Relaxed structures: MgP4

In MgP4, every Mg atom was replaced by Ca, Sr or Cd. Each began in the structure of MgP4, and the atoms and the lattice relaxed within its symmetry.

MgP4 (P21/c), relaxed in r2SCAN:
{"group": "P2_1/c", "cell": {"a": 5.173, "b": 5.106, "c": 7.56, "beta": 98.75}, "sites": [["Mg", "2a", 0, 0, 0], ["P", "4e", 0.2536, 0.7062, 0.2537], ["P", "4e", 0.3974, 0.1084, 0.5995]]}

MgP4 (P21/c), relaxed in r2SCAN+D4:
{"group": "P2_1/c", "cell": {"a": 5.142, "b": 5.081, "c": 7.532, "beta": 98.85}, "sites": [["Mg", "2a", 0, 0, 0], ["P", "4e", 0.2522, 0.7055, 0.2537], ["P", "4e", 0.3966, 0.1096, 0.5989]]}

CaP4 (P21/c), relaxed in r2SCAN+D4:
{"group": "P2_1/c", "cell": {"a": 5.693, "b": 5.208, "c": 7.789, "beta": 98.42}, "sites": [["Ca", "2a", 0, 0, 0], ["P", "4e", 0.2865, 0.704, 0.2597], ["P", "4e", 0.4036, 0.0974, 0.6009]]}

SrP4 (P21/c), relaxed in PBEsol:
{"group": "P2_1/c", "cell": {"a": 6.057, "b": 5.24, "c": 7.866, "beta": 97.74}, "sites": [["P", "4e", 0.3041, 0.7078, 0.2638], ["P", "4e", 0.406, 0.0914, 0.6018], ["Sr", "2a", 0, 0, 0]]}

SrP4 (P21/c), relaxed in r2SCAN+D4:
{"group": "P2_1/c", "cell": {"a": 6.056, "b": 5.293, "c": 7.909, "beta": 98.13}, "sites": [["P", "4e", 0.305, 0.7042, 0.2632], ["P", "4e", 0.4079, 0.09, 0.6025], ["Sr", "2a", 0, 0, 0]]}

CdP4 (P21/c), relaxed in r2SCAN:
{"group": "P2_1/c", "cell": {"a": 5.289, "b": 5.176, "c": 7.661, "beta": 99.39}, "sites": [["Cd", "2a", 0, 0, 0], ["P", "4e", 0.2623, 0.7104, 0.2519], ["P", "4e", 0.3994, 0.102, 0.6003]]}

CdP4 (P21/c), relaxed in r2SCAN+D4:
{"group": "P2_1/c", "cell": {"a": 5.257, "b": 5.149, "c": 7.629, "beta": 99.39}, "sites": [["Cd", "2a", 0, 0, 0], ["P", "4e", 0.2613, 0.7095, 0.2523], ["P", "4e", 0.3986, 0.1033, 0.5998]]}

CdP4 (P21/c), held on the lattice of MgP4, relaxed in r2SCAN:
{"group": "P2_1/c", "cell": {"a": 5.174, "b": 5.104, "c": 7.56, "beta": 98.76}, "sites": [["Cd", "2a", 0, 0, 0], ["P", "4e", 0.2596, 0.7098, 0.2537], ["P", "4e", 0.3963, 0.1051, 0.5995]]}

CdP4 (P21/c), held on the lattice of MgP4, relaxed in PBEsol:
{"group": "P2_1/c", "cell": {"a": 5.13, "b": 5.058, "c": 7.529, "beta": 98.62}, "sites": [["Cd", "2a", 0, 0, 0], ["P", "4e", 0.2564, 0.7114, 0.2543], ["P", "4e", 0.3931, 0.1079, 0.5982]]}

CdP4 (P21/c), held on the lattice of MgP4, relaxed in r2SCAN+D4:
{"group": "P2_1/c", "cell": {"a": 5.143, "b": 5.08, "c": 7.532, "beta": 98.86}, "sites": [["Cd", "2a", 0, 0, 0], ["P", "4e", 0.2587, 0.7091, 0.2538], ["P", "4e", 0.3954, 0.1061, 0.599]]}
